Hf2Ti2NbC3N2 (Imm2)

This crystal was derived from Hf2Ti2NbN5 (Imm2; itself made from HfN by substitution) by replacing 60% of the N by C in an ordered pattern.

Method
r2SCAN: meta-GGA DFT (our DFT code), gave the structure
PBEsol: plane-wave DFT (our DFT code), relaxed for itself
SevenNet-0: machine-learned potential, relaxed for itself

Computing times, on virtual CPUs of a shared Intel Xeon (Granite Rapids) server
Method | k-points | One run
r2SCAN (our DFT code) | 10×10×10 | 2.6 min on 4 CPUs
r2SCAN (VASP) | 10×10×10 | not given
PBEsol (our DFT code) | 10×10×10 | 4.7 min on 2 CPUs
r2SCAN+rVV10 (VASP) | 10×10×10 | not given
SevenNet-0 | n/a | under 1 s on 1 CPU
One run is the wall time to compute the 10-atom cell from scratch, at fixed geometry with those k-points, plus any analysis of its bands, orbitals and charges, which differs between methods.

The formation energy's elemental references include diamond-cubic C. The density of states is a broadened average over interpolated bands, and can be 20% or more from the value at the Fermi level itself.

Properties
Property | r2SCAN | PBEsol | SevenNet-0
Formation energy (eV/atom) | −1.342 | −1.264 | −1.237
Volume per atom (Å³) | 11.05 | 10.82 | 11.18
Bulk modulus (GPa) | n/a | n/a | 276
Density of states within 0.4 eV of E_F (states/eV per atom) | 0.30 | 0.31 | n/a

It has no band gap in r2SCAN.

Stability
At 0 K, SevenNet-0 finds no imaginary vibration in a supercell of 80 atoms. Its r2SCAN energy of mixing from Hf2Ti2NbN5 and Hf2Ti2NbC5 in the Imm2 structure is −47 meV/atom.

Structure
Orthorhombic, Imm2 (No. 44), with a = 3.146 Å, b = 4.482 Å, c = 15.674 Å
C 2b (1/2, 0, 0.4977), 2b (1/2, 0, 0.2997), 2b (1/2, 0, 0.1037)
N 2b (0, 1/2, 0.3985), 2b (0, 1/2, 0.2011)
Ti 2a (0, 0, 0.3997), 2a (0, 0, 0.2013)
Nb 2a (0, 0, 0.5983)
Hf 2a (0, 0, 0.0014), 2a (0, 0, 0.7985)